Relaxed structures: FeNi2

Films of FeNi2 were cut with (001) or (101) faces. Each has the bulk's composition, and bare surfaces. Indices refer to the conventional cell of the ordered crystal (I41/amd). On the cubic axes of the simpler crystal in which Fe and Ni aren't told apart, (001) is of the type {100} and (101) is of the type {610}. The in-plane lattice was held at the bulk's, and all atoms relaxed.

FeNi2 (I41/amd), spin-polarized, relaxed in PBEsol:
{"group": "I4_1/amd", "origin": 2, "cell": {"a": 3.494, "c": 20.969}, "sites": [["Fe", "8e", 0, 0.25, 0.292], ["Ni", "8e", 0, 0.25, 0.1246], ["Ni", "8e", 0, 0.25, 0.7919]]}

The (001) surface of FeNi2 (I41/amd), 10.5 Å film, spin-polarized, relaxed in r2SCAN:
12
Lattice="3.5196 0 0 0 3.5196 0 0 0 21.7205" pbc="T T F"
Fe 0 1.76 6.434
Ni 1.76 0 6.549
Ni 0 0 8.207
Ni 1.76 1.76 8.21
Fe 0 1.76 9.947
Ni 1.76 0 9.975
Ni 0 0 11.746
Fe 1.76 1.76 11.774
Ni 1.76 0 13.514
Ni 0 1.76 13.51
Ni 0 0 15.172
Fe 1.76 1.76 15.287

The (001) surface of FeNi2 (I41/amd), 10.5 Å film, spin-polarized, relaxed in PBEsol:
12
Lattice="3.4933 0 0 0 3.4933 0 0 0 21.7205" pbc="T T F"
Fe 0 1.747 6.488
Ni 1.747 0 6.565
Ni 0 0 8.229
Ni 1.747 1.747 8.225
Ni 1.747 0 9.985
Fe 0 1.747 9.975
Ni 0 0 11.735
Fe 1.747 1.747 11.745
Ni 1.747 0 13.491
Ni 0 1.747 13.495
Ni 0 0 15.156
Fe 1.747 1.747 15.232

The (101) surface of FeNi2 (I41/amd), 10.3 Å film, spin-polarized, relaxed in r2SCAN:
36
Lattice="10.9238 0.0134 0 -0.5713 3.4729 0 0 0 23.0506" pbc="T T F"
Fe 7.08 1.165 6.603
Ni 5.207 2.64 6.897
Fe 3.833 0.631 6.969
Ni 1.797 2.079 7.393
Ni 0.334 0.055 7.65
Ni 9.21 1.515 7.964
Ni 7.214 2.97 8.221
Ni 5.756 0.947 8.536
Ni 3.755 2.401 8.795
Fe 2.26 0.372 9.023
Ni 0.302 1.833 9.345
Fe 9.278 3.31 9.594
Fe 7.731 1.272 9.957
Ni 5.752 2.73 10.255
Fe 4.331 0.712 10.53
Ni 2.291 2.16 10.797
Ni 0.866 0.143 11.081
Ni 9.782 1.609 11.372
Ni 7.761 3.06 11.679
Ni 6.324 1.04 11.969
Ni 4.328 2.495 12.254
Fe 2.859 0.47 12.521
Ni 0.867 1.926 12.796
Fe 9.811 3.397 13.094
Fe 8.265 1.359 13.456
Ni 6.317 2.822 13.706
Fe 4.93 0.811 14.028
Ni 2.864 2.255 14.256
Ni 1.434 0.236 14.514
Ni 10.328 1.699 14.83
Ni 8.333 3.154 15.086
Ni 6.856 1.128 15.401
Ni 4.822 2.577 15.657
Fe 3.357 0.552 16.082
Ni 1.411 2.016 16.153
Fe 0.11 0.018 16.447

The (101) surface of FeNi2 (I41/amd), 10.3 Å film, spin-polarized, relaxed in PBEsol:
36
Lattice="10.7693 0.0013 0 -0.567 3.447 0 0 0 23.0506" pbc="T T F"
Fe 7.016 1.154 6.64
Ni 5.111 2.611 6.892
Fe 3.694 0.608 7.069
Ni 1.728 2.054 7.427
Ni 0.295 0.049 7.688
Ni 9.068 1.492 7.945
Ni 7.097 2.938 8.218
Ni 5.658 0.931 8.535
Ni 3.683 2.376 8.814
Fe 2.235 0.368 9.05
Ni 0.278 1.816 9.36
Fe 9.09 3.265 9.617
Fe 7.647 1.258 9.948
Ni 5.664 2.702 10.256
Fe 4.255 0.7 10.545
Ni 2.256 2.141 10.805
Ni 0.838 0.138 11.088
Ni 9.634 1.585 11.385
Ni 7.655 3.029 11.665
Ni 6.249 1.028 11.963
Ni 4.264 2.471 12.246
Fe 2.832 0.466 12.506
Ni 0.856 1.911 12.795
Fe 9.642 3.356 13.103
Fe 8.199 1.349 13.434
Ni 6.242 2.797 13.69
Fe 4.852 0.798 14.001
Ni 2.837 2.237 14.237
Ni 1.429 0.235 14.515
Ni 10.192 1.676 14.833
Ni 8.222 3.122 15.105
Ni 6.792 1.117 15.363
Ni 4.792 2.558 15.624
Fe 3.393 0.558 15.982
Ni 1.409 2.002 16.159
Fe 0.071 0.012 16.41
